Relaxed structures: CuSbS2

The amount of Ti in CuSbS2 was varied, by putting it in place of one Cu atom in cells of 32 and 16 atoms. In each cell the atoms and the lattice relaxed.

Ti substituting for Cu in CuSbS2 (Pnma), 12.5% Ti, spin-polarized, relaxed in r2SCAN:
32
Lattice="-6.1784 3.8086 -0.0808 6.1784 3.8086 0.0808 -0.1885 -3.8086 -14.3076" pbc="T T T"
Sb 1.477 0.952 -13.364
Sb -4.669 0.952 -13.328
S -0.967 0.952 -12.964
S -0.889 -2.856 -12.802
Cu -1.724 -0.931 -11.819
Cu -1.724 2.835 -11.819
S 2.16 -0.924 -11.684
S 2.16 2.828 -11.684
S -0.961 -0.927 -9.66
S -0.961 2.832 -9.66
Cu 1.324 -0.931 -9.552
Cu 1.324 2.835 -9.552
S -4.104 0.952 -8.598
S 2.128 0.952 -8.476
Sb -1.661 0.952 -8.174
Sb 4.519 0.952 -7.788
Sb 1.055 -0.877 -6.27
Sb 1.055 2.782 -6.27
S -2.387 2.99 -5.806
S 3.791 2.723 -5.725
Ti -1.353 0.952 -5.293
Cu -1.566 4.761 -4.576
S 0.706 4.761 -4.625
S 0.913 0.952 -4.46
S -2.214 0.952 -2.829
Cu 1.683 4.761 -2.573
S -2.304 4.761 -2.467
Cu 1.605 0.952 -2.273
S 0.841 2.916 -1.417
S 0.841 6.605 -1.417
Sb -1.556 2.801 -0.996
Sb 4.622 2.912 -0.915

Ti substituting for Cu in CuSbS2 (Pnma), 12.5% Ti, spin-polarized, relaxed in PBEsol:
32
Lattice="-6.1259 3.7634 -0.0946 6.1259 3.7634 0.0946 -0.2232 -3.7634 -13.9745" pbc="T T T"
Sb -4.571 0.941 -13.159
Sb 1.525 0.941 -13.149
S -0.993 0.941 -12.716
S -0.909 -2.823 -12.592
Cu -1.744 -0.934 -11.605
Cu -1.744 2.816 -11.605
S 2.127 -0.924 -11.423
S 2.127 2.806 -11.423
S -0.958 -0.928 -9.483
S -0.958 2.81 -9.483
Cu 1.294 -0.927 -9.331
Cu 1.294 2.809 -9.331
S -4.111 0.941 -8.332
S 2.075 0.941 -8.265
Sb -1.604 0.941 -7.916
Sb 4.547 0.941 -7.642
Sb 1.04 -0.902 -6.198
Sb 1.04 2.784 -6.198
S -2.395 2.936 -5.682
S 3.731 2.709 -5.587
Ti -1.424 0.941 -5.044
Cu -1.561 4.704 -4.501
S 0.689 4.704 -4.489
S 0.83 0.941 -4.352
S -2.24 0.941 -2.717
S -2.308 4.704 -2.414
Cu 1.629 4.704 -2.446
Cu 1.575 0.941 -2.223
S 0.828 2.869 -1.311
S 0.828 6.54 -1.311
Sb -1.616 2.788 -0.833
Sb 4.51 2.857 -0.738

Ti substituting for Cu in CuSbS2 (Pnma), 12.5% Ti, spin-polarized, relaxed in r2SCAN+D3(BJ)-ATM:
32
Lattice="-6.142 3.789 -0.0865 6.142 3.789 0.0865 -0.2021 -3.789 -14.1956" pbc="T T T"
Sb -4.63 0.947 -13.257
Sb 1.475 0.947 -13.291
S -0.969 0.947 -12.876
S -0.887 -2.842 -12.722
Cu -1.722 -0.928 -11.739
Cu -1.722 2.823 -11.739
S 2.137 -0.918 -11.601
S 2.137 2.812 -11.601
S -0.966 -0.929 -9.59
S -0.966 2.824 -9.59
Cu 1.307 -0.925 -9.482
Cu 1.307 2.819 -9.482
S -4.092 0.947 -8.532
S 2.106 0.947 -8.409
Sb -1.654 0.947 -8.1
Sb 4.498 0.947 -7.713
Sb 1.034 -0.877 -6.235
Sb 1.034 2.771 -6.235
S -2.393 2.971 -5.762
S 3.749 2.712 -5.675
Ti -1.352 0.947 -5.24
S 0.701 4.736 -4.584
Cu -1.562 4.736 -4.544
S 0.909 0.947 -4.419
S -2.202 0.947 -2.797
Cu 1.669 4.736 -2.541
S -2.29 4.736 -2.44
Cu 1.592 0.947 -2.247
S 0.829 2.901 -1.388
S 0.829 6.572 -1.388
Sb -1.568 2.787 -0.957
Sb 4.574 2.896 -0.87

Ti substituting for Cu in CuSbS2 (Pnma), 25% Ti, spin-polarized, relaxed in r2SCAN:
16
Lattice="0 -3.8078 0 -6.3077 0 -0.1781 -0.4145 0 -14.1537" pbc="T T T"
Sb -4.919 -2.856 -13.333
S -1.047 -2.856 -12.714
S -4.206 -0.952 -11.719
Cu -1.892 -0.952 -11.688
Cu -5.134 -0.952 -9.631
S -1.115 -0.952 -9.522
S -4.369 -2.856 -8.585
Sb -1.956 -2.856 -7.993
Sb -5.611 -0.952 -6.408
S -2.778 -0.952 -5.471
Ti -1.509 -2.856 -5.148
S -5.549 -2.856 -4.618
S -2.251 -2.856 -2.685
Cu -4.548 -2.856 -2.566
S -5.39 -0.952 -1.564
Sb -1.503 -0.952 -1.012

Ti substituting for Cu in CuSbS2 (Pnma), 25% Ti, spin-polarized, relaxed in PBEsol:
16
Lattice="0 -3.7747 0 -6.2396 0 -0.1867 -0.4401 0 -13.7719" pbc="T T T"
Sb -4.789 -2.831 -13.108
S -1.078 -2.831 -12.477
S -4.186 -0.944 -11.418
Cu -1.917 -0.944 -11.449
Cu -5.107 -0.944 -9.371
S -1.118 -0.944 -9.324
S -4.384 -2.831 -8.303
Sb -1.915 -2.831 -7.755
Sb -5.55 -0.944 -6.283
S -2.786 -0.944 -5.396
Ti -1.544 -2.831 -4.95
S -5.523 -2.831 -4.469
S -2.228 -2.831 -2.589
Cu -4.487 -2.831 -2.474
S -5.291 -0.944 -1.463
Sb -1.535 -0.944 -0.84

Ti substituting for Cu in CuSbS2 (Pnma), 25% Ti, spin-polarized, relaxed in r2SCAN+D3(BJ)-ATM:
16
Lattice="0 -3.7882 0 -6.2718 0 -0.1844 -0.4297 0 -14.0293" pbc="T T T"
Sb -4.88 -2.841 -13.258
S -1.051 -2.841 -12.626
S -4.195 -0.947 -11.632
Cu -1.896 -0.947 -11.598
Cu -5.119 -0.947 -9.558
S -1.123 -0.947 -9.446
S -4.355 -2.841 -8.514
Sb -1.951 -2.841 -7.912
Sb -5.59 -0.947 -6.366
S -2.788 -0.947 -5.423
Ti -1.512 -2.841 -5.099
S -5.521 -2.841 -4.578
S -2.235 -2.841 -2.651
Cu -4.521 -2.841 -2.543
S -5.362 -0.947 -1.54
Sb -1.512 -0.947 -0.967
